Relaxed structures: ZrB2

Films of ZrB2 with (10-11) faces were cut to different thicknesses. Each has the bulk's composition, and bare surfaces. The in-plane lattice was held at the bulk's, and all atoms relaxed.

The (10-11) surface of ZrB2 (P6/mmm), 6.5 Å film, relaxed in r2SCAN:
9
Lattice="3.1676 0 0 -1.5838 4.4871 0 0 0 18.0289" pbc="T T F"
B 0 3.546 6.636
Zr 1.584 1.65 6.831
B 1.584 4.153 7.106
B 0 0.858 8.682
Zr 0 3.391 9.014
B 1.584 1.438 9.346
B 1.584 2.63 10.922
Zr 0 0.646 11.198
B 0 3.236 11.393

The (10-11) surface of ZrB2 (P6/mmm), 6.5 Å film, relaxed in PBEsol:
9
Lattice="3.1552 0 0 -1.5776 4.4451 0 0 0 18.0289" pbc="T T F"
B 0 3.508 6.654
Zr 1.578 1.625 6.852
B 1.578 4.111 7.136
B 0 0.848 8.678
Zr 0 3.359 9.014
B 1.578 1.426 9.351
B 1.578 2.608 10.893
Zr 0 0.649 11.177
B 0 3.211 11.374

The (10-11) surface of ZrB2 (P6/mmm), 6.5 Å film, relaxed in r2SCAN+SOC:
9
Lattice="3.1676 0 0 -1.5838 4.4869 0 0 0 18.0289" pbc="T T F"
B 0 3.546 6.636
Zr 1.584 1.649 6.832
B 1.584 4.153 7.106
B 0 0.858 8.682
Zr 0 3.391 9.014
B 1.584 1.438 9.347
B 1.584 2.63 10.923
Zr 0 0.646 11.197
B 0 3.236 11.393

The (10-11) surface of ZrB2 (P6/mmm), 8.6 Å film, relaxed in r2SCAN:
12
Lattice="3.1676 0 0 -1.5838 4.4871 0 0 0 20.1841" pbc="T T F"
B 0 3.552 6.616
Zr 1.584 1.695 6.821
B 1.584 4.169 7.131
B 0 0.855 8.62
Zr 0 3.386 9.039
B 1.584 1.437 9.326
B 1.584 2.554 10.858
Zr 0 0.605 11.145
B 0 3.136 11.564
B 0 4.309 13.053
Zr 1.584 2.295 13.364
B 0 0.438 13.568

The (10-11) surface of ZrB2 (P6/mmm), 8.6 Å film, relaxed in PBEsol:
12
Lattice="3.1552 0 0 -1.5776 4.4451 0 0 0 20.1841" pbc="T T F"
B 0 3.499 6.644
Zr 1.578 1.652 6.848
B 1.578 4.11 7.161
B 0 0.839 8.63
Zr 0 3.348 9.045
B 1.578 1.419 9.335
B 1.578 2.535 10.849
Zr 0 0.606 11.139
B 0 3.115 11.554
B 0 4.289 13.023
Zr 1.578 2.302 13.336
B 0 0.454 13.54

The (10-11) surface of ZrB2 (P6/mmm), 8.6 Å film, relaxed in r2SCAN+SOC:
12
Lattice="3.1676 0 0 -1.5838 4.4869 0 0 0 20.1841" pbc="T T F"
B 0 3.552 6.617
Zr 1.584 1.695 6.82
B 1.584 4.168 7.131
B 0 0.855 8.62
Zr 0 3.386 9.039
B 1.584 1.437 9.326
B 1.584 2.554 10.858
Zr 0 0.605 11.145
B 0 3.136 11.564
B 0 4.31 13.053
Zr 1.584 2.296 13.364
B 0 0.439 13.567

The (10-11) surface of ZrB2 (P6/mmm), 10.8 Å film, relaxed in r2SCAN:
15
Lattice="3.1676 0 0 -1.5838 4.4871 0 0 0 22.3393" pbc="T T F"
B 0 3.564 6.608
Zr 1.584 1.698 6.815
B 1.584 4.18 7.124
B 0 0.867 8.612
Zr 0 3.402 9.032
B 1.584 1.44 9.324
B 1.584 2.558 10.813
Zr 0 0.6 11.17
B 0 3.129 11.527
B 0 4.247 13.015
Zr 1.584 2.284 13.308
B 0 0.332 13.727
B 0 1.507 15.215
Zr 0 3.988 15.525
B 1.584 2.122 15.732

The (10-11) surface of ZrB2 (P6/mmm), 10.8 Å film, relaxed in PBEsol:
15
Lattice="3.1552 0 0 -1.5776 4.4451 0 0 0 22.3393" pbc="T T F"
B 0 3.504 6.643
Zr 1.578 1.648 6.851
B 1.578 4.114 7.16
B 0 0.842 8.63
Zr 0 3.355 9.046
B 1.578 1.413 9.34
B 1.578 2.531 10.815
Zr 0 0.594 11.17
B 0 3.102 11.524
B 0 4.221 12.999
Zr 1.578 2.278 13.294
B 0 0.346 13.709
B 0 1.519 15.179
Zr 0 3.986 15.489
B 1.578 2.129 15.696

The (10-11) surface of ZrB2 (P6/mmm), 10.8 Å film, relaxed in r2SCAN+SOC:
15
Lattice="3.1676 0 0 -1.5838 4.4869 0 0 0 22.3393" pbc="T T F"
B 0 3.564 6.608
Zr 1.584 1.698 6.815
B 1.584 4.179 7.124
B 0 0.868 8.612
Zr 0 3.402 9.032
B 1.584 1.44 9.324
B 1.584 2.558 10.813
Zr 0 0.6 11.17
B 0 3.128 11.527
B 0 4.247 13.015
Zr 1.584 2.284 13.307
B 0 0.332 13.727
B 0 1.507 15.215
Zr 0 3.988 15.524
B 1.584 2.122 15.731

The (10-11) surface of ZrB2 (P6/mmm), 12.9 Å film, relaxed in r2SCAN:
18
Lattice="3.1676 0 0 -1.5838 4.4871 0 0 0 24.4945" pbc="T T F"
B 0 3.578 6.603
Zr 1.584 1.713 6.81
B 1.584 4.194 7.118
B 0 0.883 8.602
Zr 0 3.41 9.024
B 1.584 1.452 9.32
B 1.584 2.569 10.808
Zr 0 0.617 11.164
B 0 3.133 11.521
B 0 4.249 12.973
Zr 1.584 2.278 13.331
B 0 0.326 13.687
B 0 1.443 15.175
Zr 0 3.972 15.47
B 1.584 2.012 15.893
B 1.584 3.189 17.377
Zr 0 1.182 17.684
B 0 3.804 17.892

The (10-11) surface of ZrB2 (P6/mmm), 12.9 Å film, relaxed in PBEsol:
18
Lattice="3.1552 0 0 -1.5776 4.4451 0 0 0 24.4945" pbc="T T F"
B 0 3.509 6.645
Zr 1.578 1.653 6.854
B 1.578 4.119 7.16
B 0 0.849 8.628
Zr 0 3.354 9.046
B 1.578 1.417 9.343
B 1.578 2.533 10.818
Zr 0 0.602 11.171
B 0 3.098 11.527
B 0 4.215 12.967
Zr 1.578 2.266 13.324
B 0 0.335 13.677
B 0 1.451 15.152
Zr 0 3.959 15.449
B 1.578 2.019 15.867
B 1.578 3.194 17.334
Zr 0 1.215 17.641
B 0 3.804 17.85

The (10-11) surface of ZrB2 (P6/mmm), 12.9 Å film, relaxed in r2SCAN+SOC:
18
Lattice="3.1676 0 0 -1.5838 4.4869 0 0 0 24.4945" pbc="T T F"
B 0 3.578 6.603
Zr 1.584 1.712 6.81
B 1.584 4.193 7.118
B 0 0.883 8.602
Zr 0 3.41 9.025
B 1.584 1.452 9.32
B 1.584 2.568 10.808
Zr 0 0.617 11.164
B 0 3.133 11.521
B 0 4.249 12.973
Zr 1.584 2.278 13.331
B 0 0.327 13.687
B 0 1.443 15.175
Zr 0 3.972 15.47
B 1.584 2.012 15.892
B 1.584 3.189 17.377
Zr 0 1.183 17.685
B 0 3.804 17.891
